Computed properties of SrRh2As2 (P3221)

This crystal was built from SrIr2P2 (P3221) by replacing Ir by Rh, then replacing P by As.

r2SCAN: meta-GGA DFT (our DFT code), gave the structure
PBEsol: plane-wave DFT (our DFT code), relaxed for itself
PET-MAD-S 1.6: machine-learned potential, relaxed for itself
HLE17: meta-GGA DFT (VASP), at the r2SCAN geometry

Computing times, on virtual CPUs of a shared AMD EPYC server
Method | k-points | One run
r2SCAN (our DFT code) | 6×6×5 | 2.7 min on 1 CPU
PBEsol (our DFT code) | 6×6×5 | 1.8 min on 1 CPU
HLE17 (VASP) | 6×6×5 | not given
r2SCAN+rVV10 (VASP) | 6×6×5 | not given
HSE12s (our DFT code) | 6×6×5 | 74 s on 16 CPUs
PET-MAD-S 1.6 | n/a | under 1 s on 1 CPU
One run is the wall time to compute the 15-atom cell from scratch, at fixed geometry with those k-points, plus any analysis of its bands, orbitals and charges, which differs between methods.

HLE17 is the meta-GGA TPSS with its exchange raised by a quarter and its correlation halved, for band gaps. The density of states is a broadened average over interpolated bands, and can be 20% or more from the value at the Fermi level itself.

{"space_group": "P3221 (No. 154)", "abc_angstrom": [6.989, 6.989, 7.278], "angles": [90, 90, 120], "sites": [["As", "6c", 0.3385, 0.2244, 0.291], ["Sr", "3a", 0, 0.399, 0.3333], ["Rh", "3a", 0.1256, 0.1256, 0], ["Rh", "3b", 0.4773, 0, 0.1667]]}

Formation energy (eV/atom): r2SCAN gives −0.897, PBEsol gives −0.788, PET-MAD-S 1.6 gives −0.877
Volume per atom (Å³): r2SCAN gives 20.52, PBEsol gives 20.04, PET-MAD-S 1.6 gives 20.66
Bulk modulus (GPa): PET-MAD-S 1.6 gives 99
Density of states within 0.4 eV of E_F (states/eV per atom): r2SCAN gives 0.28, PBEsol gives 0.30, HLE17 gives 0.38
Highest phonon at Γ (cm⁻¹): r2SCAN gives 314, PBEsol gives 326, PET-MAD-S 1.6 gives 315

It has no band gap in r2SCAN. r2SCAN+D3(BJ)-ATM in our DFT code has no result, as its electronic state failed the program's own checks.

A sample of this composition has been made, with a cell that fits P21/c (Zinth et al., 2012).

At 0 K, r2SCAN finds no imaginary vibration at the zone centre.